Relaxed structures: HgSe

Biaxial strain was applied to HgSe in the (110) plane. Positive strain is tensile. The atoms and the rest of the lattice relaxed, so that the only stress is the imposed one.

HgSe (F-43m), -2% biaxial strain in the (110) plane, relaxed in r2SCAN (our DFT code):
{"group": "Imm2", "cell": {"a": 4.285, "b": 4.466, "c": 6.06}, "sites": [["Hg", "2a", 0, 0, 0.0055], ["Se", "2b", 0, 0.5, 0.2445]]}

HgSe (F-43m), -2% biaxial strain in the (110) plane, relaxed in PBEsol (our DFT code):
{"group": "Imm2", "cell": {"a": 4.25, "b": 4.428, "c": 6.011}, "sites": [["Hg", "2a", 0, 0, 0.0053], ["Se", "2b", 0, 0.5, 0.2447]]}

HgSe (F-43m), -2% biaxial strain in the (110) plane, relaxed in BEEF-vdW (VASP):
{"group": "Imm2", "cell": {"a": 4.397, "b": 4.577, "c": 6.219}, "sites": [["Hg", "2a", 0, 0, 0.0048], ["Se", "2b", 0, 0.5, 0.2452]]}

HgSe (F-43m), -2% biaxial strain in the (110) plane, relaxed in PBEsol+D3 (GPAW):
{"group": "Imm2", "cell": {"a": 4.207, "b": 4.397, "c": 5.949}, "sites": [["Hg", "2a", 0, 0, 0.0063], ["Se", "2b", 0, 0.5, 0.2437]]}

HgSe (F-43m), -2% biaxial strain in the (110) plane, relaxed in SCAN (VASP):
{"group": "Imm2", "cell": {"a": 4.264, "b": 4.441, "c": 6.03}, "sites": [["Hg", "2a", 0, 0, 0.0055], ["Se", "2b", 0, 0.5, 0.2445]]}

HgSe (F-43m), -2% biaxial strain in the (110) plane, relaxed in HSE06 (VASP):
{"group": "Imm2", "cell": {"a": 4.287, "b": 4.462, "c": 6.063}, "sites": [["Hg", "2a", 0, 0, 0.0042], ["Se", "2b", 0, 0.5, 0.2458]]}

HgSe (F-43m), -2% biaxial strain in the (110) plane, relaxed in TPSSh (VASP):
{"group": "Imm2", "cell": {"a": 4.318, "b": 4.493, "c": 6.107}, "sites": [["Hg", "2a", 0, 0, 0.0049], ["Se", "2b", 0, 0.5, 0.2451]]}

HgSe (F-43m), -1% biaxial strain in the (110) plane, relaxed in r2SCAN (our DFT code):
{"group": "Imm2", "cell": {"a": 4.329, "b": 4.419, "c": 6.122}, "sites": [["Hg", "2a", 0, 0, 0.0026], ["Se", "2b", 0, 0.5, 0.2474]]}

HgSe (F-43m), -1% biaxial strain in the (110) plane, relaxed in PBEsol (our DFT code):
{"group": "Imm2", "cell": {"a": 4.294, "b": 4.382, "c": 6.072}, "sites": [["Hg", "2a", 0, 0, 0.0025], ["Se", "2b", 0, 0.5, 0.2475]]}

HgSe (F-43m), -1% biaxial strain in the (110) plane, relaxed in BEEF-vdW (VASP):
{"group": "Imm2", "cell": {"a": 4.442, "b": 4.532, "c": 6.282}, "sites": [["Hg", "2a", 0, 0, 0.0024], ["Se", "2b", 0, 0.5, 0.2476]]}

HgSe (F-43m), -1% biaxial strain in the (110) plane, relaxed in PBEsol+D3 (GPAW):
{"group": "Imm2", "cell": {"a": 4.25, "b": 4.346, "c": 6.01}, "sites": [["Hg", "2a", 0, 0, 0.0031], ["Se", "2b", 0, 0.5, 0.2469]]}

HgSe (F-43m), -1% biaxial strain in the (110) plane, relaxed in SCAN (VASP):
{"group": "Imm2", "cell": {"a": 4.308, "b": 4.396, "c": 6.092}, "sites": [["Hg", "2a", 0, 0, 0.0027], ["Se", "2b", 0, 0.5, 0.2473]]}

HgSe (F-43m), -1% biaxial strain in the (110) plane, relaxed in HSE06 (VASP):
{"group": "Imm2", "cell": {"a": 4.331, "b": 4.42, "c": 6.124}, "sites": [["Hg", "2a", 0, 0, 0.0022], ["Se", "2b", 0, 0.5, 0.2478]]}

HgSe (F-43m), -1% biaxial strain in the (110) plane, relaxed in TPSSh (VASP):
{"group": "Imm2", "cell": {"a": 4.362, "b": 4.449, "c": 6.169}, "sites": [["Hg", "2a", 0, 0, 0.0024], ["Se", "2b", 0, 0.5, 0.2476]]}

HgSe (F-43m), +1% biaxial strain in the (110) plane, relaxed in r2SCAN (our DFT code):
{"group": "Imm2", "cell": {"a": 4.326, "b": 4.416, "c": 6.245}, "sites": [["Hg", "2a", 0, 0, 0.0025], ["Se", "2b", 0, 0.5, 0.2475]]}

HgSe (F-43m), +1% biaxial strain in the (110) plane, relaxed in PBEsol (our DFT code):
{"group": "Imm2", "cell": {"a": 4.292, "b": 4.38, "c": 6.195}, "sites": [["Hg", "2a", 0, 0, 0.0024], ["Se", "2b", 0, 0.5, 0.2476]]}

HgSe (F-43m), +1% biaxial strain in the (110) plane, relaxed in BEEF-vdW (VASP):
{"group": "Imm2", "cell": {"a": 4.444, "b": 4.532, "c": 6.409}, "sites": [["Hg", "2a", 0, 0, 0.0021], ["Se", "2b", 0, 0.5, 0.2479]]}

HgSe (F-43m), +1% biaxial strain in the (110) plane, relaxed in PBEsol+D3 (GPAW):
{"group": "Imm2", "cell": {"a": 4.242, "b": 4.335, "c": 6.131}, "sites": [["Hg", "2a", 0, 0, 0.0028], ["Se", "2b", 0, 0.5, 0.2472]]}

HgSe (F-43m), +1% biaxial strain in the (110) plane, relaxed in SCAN (VASP):
{"group": "Imm2", "cell": {"a": 4.306, "b": 4.395, "c": 6.215}, "sites": [["Hg", "2a", 0, 0, 0.0024], ["Se", "2b", 0, 0.5, 0.2476]]}

HgSe (F-43m), +1% biaxial strain in the (110) plane, relaxed in HSE06 (VASP):
{"group": "Imm2", "cell": {"a": 4.332, "b": 4.418, "c": 6.248}, "sites": [["Hg", "2a", 0, 0, 0.0022], ["Se", "2b", 0, 0.5, 0.2478]]}

HgSe (F-43m), +1% biaxial strain in the (110) plane, relaxed in TPSSh (VASP):
{"group": "Imm2", "cell": {"a": 4.364, "b": 4.45, "c": 6.294}, "sites": [["Hg", "2a", 0, 0, 0.0022], ["Se", "2b", 0, 0.5, 0.2478]]}

HgSe (F-43m), +2% biaxial strain in the (110) plane, relaxed in r2SCAN (our DFT code):
{"group": "Imm2", "cell": {"a": 4.283, "b": 4.46, "c": 6.307}, "sites": [["Hg", "2a", 0, 0, 0.0046], ["Se", "2b", 0, 0.5, 0.2454]]}

HgSe (F-43m), +2% biaxial strain in the (110) plane, relaxed in PBEsol (our DFT code):
{"group": "Imm2", "cell": {"a": 4.25, "b": 4.424, "c": 6.256}, "sites": [["Hg", "2a", 0, 0, 0.0045], ["Se", "2b", 0, 0.5, 0.2455]]}

HgSe (F-43m), +2% biaxial strain in the (110) plane, relaxed in BEEF-vdW (VASP):
{"group": "Imm2", "cell": {"a": 4.405, "b": 4.577, "c": 6.473}, "sites": [["Hg", "2a", 0, 0, 0.0039], ["Se", "2b", 0, 0.5, 0.2461]]}

HgSe (F-43m), +2% biaxial strain in the (110) plane, relaxed in PBEsol+D3 (GPAW):
{"group": "Imm2", "cell": {"a": 4.193, "b": 4.378, "c": 6.192}, "sites": [["Hg", "2a", 0, 0, 0.0055], ["Se", "2b", 0, 0.5, 0.2445]]}

HgSe (F-43m), +2% biaxial strain in the (110) plane, relaxed in SCAN (VASP):
{"group": "Imm2", "cell": {"a": 4.263, "b": 4.438, "c": 6.276}, "sites": [["Hg", "2a", 0, 0, 0.0048], ["Se", "2b", 0, 0.5, 0.2452]]}

HgSe (F-43m), +2% biaxial strain in the (110) plane, relaxed in HSE06 (VASP):
{"group": "Imm2", "cell": {"a": 4.294, "b": 4.462, "c": 6.31}, "sites": [["Hg", "2a", 0, 0, 0.004], ["Se", "2b", 0, 0.5, 0.246]]}

HgSe (F-43m), +2% biaxial strain in the (110) plane, relaxed in TPSSh (VASP):
{"group": "Imm2", "cell": {"a": 4.324, "b": 4.494, "c": 6.356}, "sites": [["Hg", "2a", 0, 0, 0.004], ["Se", "2b", 0, 0.5, 0.246]]}

HgSe (F-43m), +2% biaxial strain in the (110) plane, other dimensions held, relaxed in r2SCAN (our DFT code):
{"group": "Imm2", "cell": {"a": 4.372, "b": 4.46, "c": 6.307}, "sites": [["Hg", "2a", 0, 0, 0.0021], ["Se", "2b", 0, 0.5, 0.2479]]}

HgSe (F-43m), +2% biaxial strain in the (110) plane, other dimensions held, relaxed in PBEsol (our DFT code):
{"group": "Imm2", "cell": {"a": 4.337, "b": 4.424, "c": 6.256}, "sites": [["Hg", "2a", 0, 0, 0.0021], ["Se", "2b", 0, 0.5, 0.2479]]}

HgSe (F-43m), +2% biaxial strain in the (110) plane, other dimensions held, relaxed in BEEF-vdW (VASP):
{"group": "Imm2", "cell": {"a": 4.487, "b": 4.577, "c": 6.473}, "sites": [["Hg", "2a", 0, 0, 0.0019], ["Se", "2b", 0, 0.5, 0.2481]]}

HgSe (F-43m), +2% biaxial strain in the (110) plane, other dimensions held, relaxed in PBEsol+D3 (GPAW):
{"group": "Imm2", "cell": {"a": 4.292, "b": 4.378, "c": 6.192}, "sites": [["Hg", "2a", 0, 0, 0.0025], ["Se", "2b", 0, 0.5, 0.2475]]}

HgSe (F-43m), +2% biaxial strain in the (110) plane, other dimensions held, relaxed in SCAN (VASP):
{"group": "Imm2", "cell": {"a": 4.351, "b": 4.438, "c": 6.276}, "sites": [["Hg", "2a", 0, 0, 0.0021], ["Se", "2b", 0, 0.5, 0.2479]]}

HgSe (F-43m), +2% biaxial strain in the (110) plane, other dimensions held, relaxed in HSE06 (VASP):
{"group": "Imm2", "cell": {"a": 4.374, "b": 4.462, "c": 6.31}, "sites": [["Hg", "2a", 0, 0, 0.0019], ["Se", "2b", 0, 0.5, 0.2481]]}

HgSe (F-43m), +2% biaxial strain in the (110) plane, other dimensions held, relaxed in TPSSh (VASP):
{"group": "Imm2", "cell": {"a": 4.406, "b": 4.494, "c": 6.356}, "sites": [["Hg", "2a", 0, 0, 0.0019], ["Se", "2b", 0, 0.5, 0.2481]]}
